TaRuC2 (P-6)

TaRuC2 was modelled from TaNbN2 (P-6; itself made from TaN by substitution) by replacing N by C, then replacing Nb by Ru.

r2SCAN: meta-GGA DFT (VASP), gave the structure
PBEsol: plane-wave DFT (GPAW), relaxed for itself
MACE-MPA-0: machine-learned potential, relaxed for itself

Computing times, on virtual CPUs of a shared server
Method | k-points | One run
r2SCAN (VASP) | 7×7×5 | not given
r2SCAN (GPAW) | 7×7×5 | 7.3 min on 8 CPUs
PBEsol (GPAW) | 7×7×5 | 2.5 min on 2 CPUs
rSCAN (GPAW) | 7×7×5 | 9.3 min on 8 CPUs
MACE-MPA-0 | n/a | under 1 s on 1 CPU
One run is the wall time to compute the 12-atom cell from scratch, at fixed geometry with those k-points, plus any analysis of its bands, orbitals and charges, which differs between methods.

The density of states is a broadened average over interpolated bands, and can be 20% or more from the value at the Fermi level itself. The formation energy's elemental references include diamond-cubic C.

data_TaRuC2
_symmetry_space_group_name_H-M 'P-6'
_symmetry_Int_Tables_number 174
_cell_length_a 5.251
_cell_length_b 5.251
_cell_length_c 5.657
_cell_angle_alpha 90
_cell_angle_beta 90
_cell_angle_gamma 120
loop_
_atom_site_label
_atom_site_fract_x
_atom_site_fract_y
_atom_site_fract_z
C1 0.0021 0.395 0.258
Ru1 0.3333 0.6667 0
Ru2 0.3333 0.6667 0.5
Ru3 0.6667 0.3333 0.5
Ta1 0 0 0.2474
Ta2 0.6667 0.3333 0

Property | Method and value
Formation energy (eV/atom) | r2SCAN gives 0.349, PBEsol gives 0.397, MACE-MPA-0 gives 0.427
Volume per atom (Å³) | r2SCAN gives 11.26, PBEsol gives 11.03, MACE-MPA-0 gives 11.28
Density of states within 0.4 eV of E_F (states/eV per atom) | r2SCAN gives 0.43, PBEsol gives 0.45

It has no band gap in r2SCAN, and the states at the Fermi level are mainly Ru d.

At 0 K, MACE-MPA-0 finds it unstable, with imaginary vibration at the zone centre (down to 72i cm⁻¹). In r2SCAN it is unstable against its elements.